Crystal record: MgGaTlSe2Te2 (C2)

This crystal was built from MgGaAlSe2Te2 (C2) by replacing Al by Tl.

We optimised the atoms and lattice with plane-wave r2SCAN in our DFT code, keeping the symmetry. We then ran the hybrid HSE06 (VASP) on the result. For comparison we relaxed it with PBEsol (our DFT code).

Computing times, on virtual CPUs of a shared AMD EPYC server
Method | k-points | One run
r2SCAN (our DFT code) | 5×5×6 | 96 s on 1 CPU
PBEsol (our DFT code) | 5×5×6 | 60 s on 1 CPU
r2SCAN+rVV10 (our DFT code) | 5×5×6 | 49 s on 1 CPU
LMBJ (VASP) | 5×5×6 | not given
HISS (our DFT code) | 3×3×4 | 97 s on 1 CPU
HSE06 (VASP) | 3×3×4 | not given
One run is the wall time to compute the 7-atom cell from scratch, at fixed geometry with those k-points, plus any analysis of its bands, orbitals and charges, which differs between methods.

Spin-orbit coupling is left out of the properties listed below, though the crystal holds Te and Tl.

{"space_group": "C2 (No. 5)", "abc_angstrom": [8.415, 12.008, 5.939], "angles": [90, 133.6, 90], "sites": [["Mg", "2a", 0, 0.0005, 0], ["Tl", "2b", 0, 0.7351, 0.5], ["Ga", "2a", 0, 0.4931, 0], ["Se", "4c", 0.2498, 0.6123, 0.0337], ["Te", "4c", 0.2041, 0.3598, 0.482]]}

Property | Method and value
Band gap (eV) | r2SCAN gives 0.79, HSE06 gives 1.16, PBEsol gives 0.30
Formation energy (eV/atom) | r2SCAN gives −0.616, PBEsol gives −0.463
Volume per atom (Å³) | r2SCAN gives 31.04, PBEsol gives 29.82
Bulk modulus (GPa) | PBEsol gives 29
Harmonic-mean electron mass (m_e) | r2SCAN gives 0.258, PBEsol gives 0.178
Harmonic-mean hole mass (m_e) | PBEsol gives 0.10

In r2SCAN the gap is indirect; the valence edge is mainly Te p; the conduction edge is mainly Tl s, Te p and Se p. Local-orbital vdW-DF in the program SIESTA disagrees on the volume per atom, giving 34.35 Å³.

At 0 K, r2SCAN finds no imaginary vibration at the zone centre.